Computed properties of GdScF6 (P-3m1)

GdScF6 was derived from LuScF6 (P-3m1; itself made from LuF3 by substitution) by replacing Lu by Gd.

Structure relaxed by PBE in the program VASP. Relaxed separately: the machine-learned potential SevenNet-l3i5+D3(BJ).

Computing times, on virtual CPUs of a shared server
Method | k-points | One run
PBE (VASP) | 8×8×3 | 5 min on 4 CPUs
SevenNet-l3i5+D3(BJ) | n/a | under 1 s on 1 CPU
One run is the wall time to compute the 8-atom cell from scratch, at fixed geometry with those k-points, plus any analysis of its bands, orbitals and charges, which differs between methods.

A machine-learned potential finds that this structure, once disturbed, distorts and gains at least 39 meV per atom. PBE: The 4f electrons are frozen in the core as in Lu3+, so there are no 4f levels or moments; without U the 4f levels lie too near the Fermi level. The spins were started parallel, and another order may lie lower.

The crystal is trigonal (P-3m1). Its primitive cell in POSCAR format:
GdScF6
1.0
3.9162 0 0
-1.9581 3.3916 0
0 0 8.5235
F Sc Gd
6 1 1
Direct
0.3333 0.6667 0.0659
0.6667 0.3333 0.9341
0 0 0.7365
0.3333 0.6667 0.54
0.6667 0.3333 0.46
0 0 0.2635
0 0 0.5
0 0 0

Gd has 8 F at 2.25 to 2.33 Å; Sc has 8 F at 2.02 to 2.29 Å.

At 0 K, SevenNet-l3i5+D3(BJ) finds it unstable, with imaginary vibration in a supercell of 32 atoms (down to 74i cm⁻¹).

Property | PBE | SevenNet-l3i5+D3(BJ)
Band gap (eV) | 3.85 | n/a
Formation energy (eV/atom) | −3.908 | −3.989
Spin moment per atom (μB) | 0.88 | n/a
Volume per atom (Å³) | 14.15 | 13.88
Bulk modulus (GPa) | n/a | 94

In PBE the valence edge is mainly F p; the conduction edge is mainly Gd f.